Na2Cr2O7 (C2/m)

This crystal was built from Ag2Cr2O7 (C2/m) by replacing Ag by Na.

We optimised the atoms and lattice with plane-wave r2SCAN in VASP, keeping the symmetry. We then ran the hybrid HSE06 (VASP) on the result. For comparison we relaxed it with the machine-learned potential SevenNet-0.

Computing times, on virtual CPUs of a shared Intel Xeon server
Method | k-points | One run
r2SCAN (VASP) | 6×6×7 | not given
r2SCAN (GPAW) | 6×6×7 | 8.4 min on 8 CPUs
HSE06 (VASP) | 3×3×4 | not given
SevenNet-0 | n/a | under 1 s on 1 CPU
One run is the wall time to compute the 11-atom cell from scratch, at fixed geometry with those k-points, plus any analysis of its bands, orbitals and charges, which differs between methods.

The properties listed below are for a state with no moment on Cr.

Property | Method and value
Band gap (eV) | r2SCAN gives 2.52, HSE06 gives 3.77
Formation energy (eV/atom) | r2SCAN gives −1.887
Volume per atom (Å³) | r2SCAN gives 14.64, SevenNet-0 gives 15.70
Bulk modulus (GPa) | SevenNet-0 gives 27

In r2SCAN the gap is indirect; the valence edge is mainly O p; the conduction edge is mainly Cr d.

At 0 K, SevenNet-0 finds no imaginary vibration in a supercell of 22 atoms.

The crystal is monoclinic (C2/m). Its primitive cell in POSCAR format:
Na2Cr2O7
1.0
3.6773 -4.5869 0.089
3.6773 4.5869 0.089
-1.1532 0 4.7447
O Cr Na
7 2 2
Direct
0 0 0.5
0.3752 0.3752 0.7028
0.6248 0.6248 0.2972
0.0923 0.3833 0.2295
0.9077 0.6167 0.7705
0.6167 0.9077 0.7705
0.3833 0.0923 0.2295
0.2182 0.2182 0.4124
0.7818 0.7818 0.5876
0.6936 0.3064 0
0.3064 0.6936 0

Na has 6 O at 2.35 to 2.47 Å; Cr has 4 O at 1.63 to 1.75 Å.